Crystal record: CaCdF2Cl2 (P2/m)

CaCdF2Cl2 was built from CdFCl (R-3m) by replacing 50% of the Cd by Ca in an ordered pattern.

How was it computed?
r2SCAN+D3(BJ): meta-GGA DFT (our DFT code), gave the structure
HSE06+D3(BJ): hybrid DFT (our DFT code), relaxed for itself
rVV10: plane-wave DFT (our DFT code), relaxed for itself

Computing times, on virtual CPUs of a shared Intel Xeon server
Method | k-points | One run
r2SCAN+D3(BJ) (our DFT code) | 6×4×3 | 1.9 min on 1 CPU
rVV10 (our DFT code) | 6×4×3 | 94 s on 1 CPU
OFR2 (VASP) | 6×4×3 | not given
r2SCAN+rVV10 (VASP) | 6×4×3 | not given
LC-ωPBE (our DFT code) | 3×2×2 | 2.2 min on 1 CPU
HSE06+D3(BJ) (our DFT code) | 4×3×2 | 3 min on 1 CPU
One run is the wall time to compute the 12-atom cell from scratch, at fixed geometry with those k-points, plus any analysis of its bands, orbitals and charges, which differs between methods. Semilocal runs correct the energies, forces and stresses of HSE06+D3(BJ) (our DFT code) for a coarse k-mesh, and a single run's time leaves them out.

HSE06+D3(BJ) (our DFT code): In tests on layered crystals, this functional made a layer's own lattice about 1% too small, and put the layers about 3% too close. The HSE06+D3(BJ) k-mesh is coarse, which can put its gap about 0.05 eV off. A review of the runs doubts the band gap, volume per atom, bulk modulus and harmonic-mean electron mass from HSE06+D3(BJ) (our DFT code), as this method may have relaxed the cell to another structure than the given one.

What does the calculation predict?
Property | r2SCAN+D3(BJ) | HSE06+D3(BJ) | rVV10
Band gap (eV) | 4.39 | 5.37 | 3.34
Formation energy (eV/atom) | −2.735 | −2.611 | −2.584
Volume per atom (Å³) | 19.58 | 19.75 | 19.94
Bulk modulus (GPa) | n/a | 23 | 28
Harmonic-mean electron mass (m_e) | 0.511 | 0.463 | 0.461

In r2SCAN+D3(BJ) the valence edge is mainly Cl p; the conduction edge is mainly Cd s and Ca s. LC-ωPBE typically makes a semiconductor's gap 4.5 eV too wide. The hybrid LC-ωPBE in our DFT code disagrees on the band gap, giving 10.77 eV.

What is known of its stability?
At 0 K, r2SCAN+D3(BJ) finds no imaginary vibration at the zone centre. Its r2SCAN+D3(BJ) energy of mixing from CdFCl and CaFCl in the R-3m structure is −4 meV/atom.

Where are the atoms?
data_CaCdF2Cl2
_symmetry_space_group_name_H-M 'P2/m'
_symmetry_Int_Tables_number 10
_cell_length_a 6.799
_cell_length_b 3.882
_cell_length_c 9.195
_cell_angle_alpha 90
_cell_angle_beta 104.54
_cell_angle_gamma 90
loop_
_atom_site_label
_atom_site_fract_x
_atom_site_fract_y
_atom_site_fract_z
F1 0.1865 0 0.5885
F2 0.2996 0.5 0.4229
Cl1 0.1178 0.5 0.8394
Cl2 0.4002 0 0.1714
Ca1 0.1139 0 0.335
Cd1 0.6129 0.5 0.3157